Relaxed structures: MgRuO4

In MgRuO4, a fraction x of the Ru atoms was replaced by Os. Every composition used one cell of 12 atoms with 2 of these sites, and the atoms and the lattice relaxed.

MgRuO4 (P2/c), relaxed in r2SCAN+rVV10:
{"group": "P2/c", "cell": {"a": 4.508, "b": 5.586, "c": 5.027, "beta": 92.12}, "sites": [["Mg", "2e", 0, 0.1628, 0.75], ["O", "4g", 0.2382, 0.1264, 0.1065], ["O", "4g", 0.2849, 0.3931, 0.5642], ["Ru", "2f", 0.5, 0.3389, 0.25]]}

MgRuO4 (P2/c), relaxed in HSE06:
{"group": "P2/c", "cell": {"a": 4.608, "b": 5.55, "c": 4.989, "beta": 92.91}, "sites": [["Mg", "2e", 0, 0.1718, 0.75], ["O", "4g", 0.2395, 0.1245, 0.1123], ["O", "4g", 0.2892, 0.3986, 0.56], ["Ru", "2f", 0.5, 0.3332, 0.25]]}

MgRuO4 (P2/c), relaxed in HSE03:
{"group": "P2/c", "cell": {"a": 4.562, "b": 5.553, "c": 5.036, "beta": 92.79}, "sites": [["Mg", "2e", 0, 0.1659, 0.75], ["O", "4g", 0.2391, 0.1284, 0.1099], ["O", "4g", 0.2913, 0.3951, 0.5635], ["Ru", "2f", 0.5, 0.338, 0.25]]}

Mg2OsRuO8 (P2), spin-polarized, relaxed in r2SCAN+rVV10:
{"group": "P2", "cell": {"a": 4.555, "b": 5.599, "c": 5.026, "beta": 92.06}, "sites": [["Mg", "1a", 0, 0.8457, 0], ["Mg", "1b", 0, 0.1683, 0.5], ["O", "2e", 0.241, 0.8679, 0.3574], ["O", "2e", 0.2415, 0.1207, 0.8474], ["O", "2e", 0.2815, 0.6124, 0.8087], ["O", "2e", 0.283, 0.3952, 0.3227], ["Os", "1d", 0.5, 0.659, 0.5], ["Ru", "1c", 0.5, 0.3346, 0]]}

Mg2OsRuO8 (P2), spin-polarized, relaxed in HSE06:
{"group": "P2", "cell": {"a": 4.619, "b": 5.607, "c": 4.993, "beta": 92.47}, "sites": [["Mg", "1a", 0, 0.8448, 0], ["Mg", "1b", 0, 0.178, 0.5], ["O", "2e", 0.2432, 0.1209, 0.8495], ["O", "2e", 0.2439, 0.8684, 0.3635], ["O", "2e", 0.2813, 0.6074, 0.8003], ["O", "2e", 0.2868, 0.3956, 0.3204], ["Os", "1d", 0.5, 0.6607, 0.5], ["Ru", "1c", 0.5, 0.332, 0]]}

Mg2OsRuO8 (P2), spin-polarized, relaxed in HSE03:
{"group": "P2", "cell": {"a": 4.618, "b": 5.609, "c": 4.997, "beta": 92.48}, "sites": [["Mg", "1a", 0, 0.8449, 0], ["Mg", "1b", 0, 0.1774, 0.5], ["O", "2e", 0.2429, 0.121, 0.8496], ["O", "2e", 0.2438, 0.8684, 0.3634], ["O", "2e", 0.2814, 0.6075, 0.8005], ["O", "2e", 0.2868, 0.3956, 0.3203], ["Os", "1d", 0.5, 0.6605, 0.5], ["Ru", "1c", 0.5, 0.3323, 0]]}

MgOsO4 (P2/c), relaxed in r2SCAN+rVV10:
{"group": "P2/c", "cell": {"a": 4.528, "b": 5.579, "c": 5.098, "beta": 92.32}, "sites": [["Mg", "2e", 0, 0.1596, 0.75], ["O", "4g", 0.237, 0.1259, 0.1038], ["O", "4g", 0.2882, 0.3944, 0.5643], ["Os", "2f", 0.5, 0.3382, 0.25]]}

MgOsO4 (P2/c), relaxed in HSE06:
{"group": "P2/c", "cell": {"a": 4.551, "b": 5.595, "c": 5.108, "beta": 92.99}, "sites": [["Mg", "2e", 0, 0.159, 0.75], ["O", "4g", 0.2399, 0.1263, 0.1062], ["O", "4g", 0.2933, 0.3974, 0.5628], ["Os", "2f", 0.5, 0.339, 0.25]]}
